Computed properties of La2Ag2Al (Immm)

This crystal was modelled from Sr2Ag2Al (Immm) by replacing Sr by Ca, then replacing Ca by La.

Method
The DFT code relaxed the cell in PBEsol, with the DFT code's soft PAW datasets, plane waves to 420 eV, Gaussian smearing of 0.1 eV. A copy was also relaxed with the hybrid HSE06, the machine-learned potential SevenNet-0 and r2SCAN.

Computing times, on virtual CPUs of a shared AMD EPYC server
Method | k-points | One run
PBEsol | 11×11×11 | 55 s on 1 CPU
r2SCAN | 11×11×11 | 77 s on 1 CPU
HISS | 9×9×9 | 1.8 min on 12 CPUs
HSE06 | 9×9×9 | 69 s on 8 CPUs
SevenNet-0 | n/a | under 1 s on 1 CPU
One run is the wall time to compute the 5-atom cell from scratch, at fixed geometry with those k-points, plus any analysis of its bands, orbitals and charges, which differs between methods.

HSE06 tends to make a metal's bands too wide and its moments too large, so a GGA is often nearer to measurement. The density of states is a broadened average over interpolated bands, and can be 20% or more from the value at the Fermi level itself.

Structure
data_La2Ag2Al
_symmetry_space_group_name_H-M 'Immm'
_symmetry_Int_Tables_number 71
_cell_length_a 4.525
_cell_length_b 5.92
_cell_length_c 9.167
_cell_angle_alpha 90
_cell_angle_beta 90
_cell_angle_gamma 90
loop_
_atom_site_label
_atom_site_fract_x
_atom_site_fract_y
_atom_site_fract_z
Al1 0.5 0 0
La1 0 0 0.2993
Ag1 0 0.2607 0

Properties
Formation energy (eV/atom): PBEsol gives −0.312, HSE06 gives −0.344, SevenNet-0 gives −0.343, r2SCAN gives −0.339
Volume per atom (Å³): PBEsol gives 24.56, HSE06 gives 25.87, SevenNet-0 gives 25.74, r2SCAN gives 25.58
Bulk modulus (GPa): PBEsol gives 67, SevenNet-0 gives 53, r2SCAN gives 63
Density of states at E_F (states/eV per atom): PBEsol gives 1.04, HSE06 gives 0.72, r2SCAN gives 0.93
Shear modulus (GPa): PBEsol gives 16, SevenNet-0 gives 11, r2SCAN gives 15
Debye temperature from elasticity (K): PBEsol gives 175, SevenNet-0 gives 149, r2SCAN gives 170

It has no band gap in PBEsol. It has none in HISS or HSE06 either.

Stability
At 0 K, PBEsol finds no imaginary vibration at the zone centre.